Relaxed structures: CdAs2

In CdAs2, one Cd atom in 16 was replaced by Ca or Sr. All runs used one cell of 48 atoms, in which the atoms and the lattice relaxed.

Ca substituting for Cd in CdAs2 (I4122), 1 in 16, relaxed in HSE06:
{"group": "I222", "cell": {"a": 11.408, "b": 11.472, "c": 18.904}, "sites": [["As", "8k", 0.0873, 0.1581, 0.8439], ["As", "8k", 0.0919, 0.3441, 0.7812], ["As", "8k", 0.0921, 0.156, 0.594], ["As", "8k", 0.0933, 0.3449, 0.2829], ["As", "8k", 0.0936, 0.3415, 0.531], ["As", "8k", 0.0943, 0.3454, 0.0308], ["As", "8k", 0.0945, 0.1574, 0.3435], ["As", "8k", 0.1028, 0.1637, 0.0981], ["Ca", "2a", 0, 0, 0], ["Cd", "2c", 0, 0, 0.5], ["Cd", "4i", 0, 0, 0.2504], ["Cd", "4j", 0, 0.5, 0.1245], ["Cd", "4j", 0, 0.5, 0.3767], ["Cd", "8k", 0.247, 0.244, 0.6904], ["Cd", "8k", 0.2489, 0.2516, 0.9369]]}

Ca substituting for Cd in CdAs2 (I4122), 1 in 16, relaxed in PBEsol:
{"group": "I222", "cell": {"a": 11.25, "b": 11.288, "c": 18.756}, "sites": [["As", "8k", 0.0885, 0.1547, 0.8438], ["As", "8k", 0.0939, 0.3464, 0.7818], ["As", "8k", 0.0942, 0.154, 0.5939], ["As", "8k", 0.0953, 0.3475, 0.2828], ["As", "8k", 0.0959, 0.3443, 0.5309], ["As", "8k", 0.0967, 0.3458, 0.0307], ["As", "8k", 0.097, 0.1556, 0.3438], ["As", "8k", 0.1065, 0.1601, 0.0989], ["Ca", "2a", 0, 0, 0], ["Cd", "2c", 0, 0, 0.5], ["Cd", "4i", 0, 0, 0.2515], ["Cd", "4j", 0, 0.5, 0.1235], ["Cd", "4j", 0, 0.5, 0.3767], ["Cd", "8k", 0.2462, 0.2428, 0.6911], ["Cd", "8k", 0.2483, 0.249, 0.9365]]}

Ca substituting for Cd in CdAs2 (I4122), 1 in 16, relaxed in r2SCAN:
{"group": "I222", "cell": {"a": 11.392, "b": 11.451, "c": 18.908}, "sites": [["As", "8k", 0.0879, 0.1573, 0.8441], ["As", "8k", 0.0924, 0.3446, 0.7812], ["As", "8k", 0.0927, 0.1554, 0.594], ["As", "8k", 0.0938, 0.3454, 0.2829], ["As", "8k", 0.0941, 0.3421, 0.531], ["As", "8k", 0.0948, 0.3458, 0.0308], ["As", "8k", 0.095, 0.1568, 0.3435], ["As", "8k", 0.1032, 0.163, 0.0981], ["Ca", "2a", 0, 0, 0], ["Cd", "2c", 0, 0, 0.5], ["Cd", "4i", 0, 0, 0.2504], ["Cd", "4j", 0, 0.5, 0.1245], ["Cd", "4j", 0, 0.5, 0.3767], ["Cd", "8k", 0.247, 0.2439, 0.6904], ["Cd", "8k", 0.2489, 0.2518, 0.9369]]}

Sr substituting for Cd in CdAs2 (I4122), 1 in 16, relaxed in HSE06:
{"group": "I222", "cell": {"a": 11.412, "b": 11.515, "c": 18.975}, "sites": [["As", "8k", 0.0838, 0.1602, 0.8436], ["As", "8k", 0.0909, 0.345, 0.7806], ["As", "8k", 0.0911, 0.1555, 0.5941], ["As", "8k", 0.0935, 0.3457, 0.2844], ["As", "8k", 0.0936, 0.3402, 0.5308], ["As", "8k", 0.0946, 0.3464, 0.0307], ["As", "8k", 0.0953, 0.1576, 0.3434], ["As", "8k", 0.1076, 0.1685, 0.1007], ["Cd", "2c", 0, 0, 0.5], ["Cd", "4i", 0, 0, 0.2502], ["Cd", "4j", 0, 0.5, 0.1244], ["Cd", "4j", 0, 0.5, 0.3781], ["Cd", "8k", 0.2448, 0.2384, 0.6924], ["Cd", "8k", 0.2481, 0.253, 0.9365], ["Sr", "2a", 0, 0, 0]]}

Sr substituting for Cd in CdAs2 (I4122), 1 in 16, relaxed in PBEsol:
{"group": "I222", "cell": {"a": 11.246, "b": 11.317, "c": 18.843}, "sites": [["As", "8k", 0.085, 0.157, 0.8432], ["As", "8k", 0.0932, 0.348, 0.7812], ["As", "8k", 0.0933, 0.1535, 0.5939], ["As", "8k", 0.095, 0.3488, 0.2844], ["As", "8k", 0.0962, 0.3429, 0.5305], ["As", "8k", 0.0972, 0.3459, 0.0306], ["As", "8k", 0.0977, 0.1559, 0.3437], ["As", "8k", 0.1116, 0.1645, 0.1021], ["Cd", "2c", 0, 0, 0.5], ["Cd", "4i", 0, 0, 0.2516], ["Cd", "4j", 0, 0.5, 0.123], ["Cd", "4j", 0, 0.5, 0.3785], ["Cd", "8k", 0.2438, 0.236, 0.6933], ["Cd", "8k", 0.2473, 0.2496, 0.9359], ["Sr", "2a", 0, 0, 0]]}

Sr substituting for Cd in CdAs2 (I4122), 1 in 16, relaxed in r2SCAN:
{"group": "I222", "cell": {"a": 11.394, "b": 11.491, "c": 18.987}, "sites": [["As", "8k", 0.0844, 0.1596, 0.8437], ["As", "8k", 0.0915, 0.3457, 0.7805], ["As", "8k", 0.0916, 0.1549, 0.5941], ["As", "8k", 0.0939, 0.3463, 0.2845], ["As", "8k", 0.0942, 0.3408, 0.5307], ["As", "8k", 0.0952, 0.3467, 0.0307], ["As", "8k", 0.0957, 0.157, 0.3434], ["As", "8k", 0.108, 0.1679, 0.101], ["Cd", "2c", 0, 0, 0.5], ["Cd", "4i", 0, 0, 0.2503], ["Cd", "4j", 0, 0.5, 0.1245], ["Cd", "4j", 0, 0.5, 0.3782], ["Cd", "8k", 0.2448, 0.2378, 0.6925], ["Cd", "8k", 0.2481, 0.2529, 0.9365], ["Sr", "2a", 0, 0, 0]]}
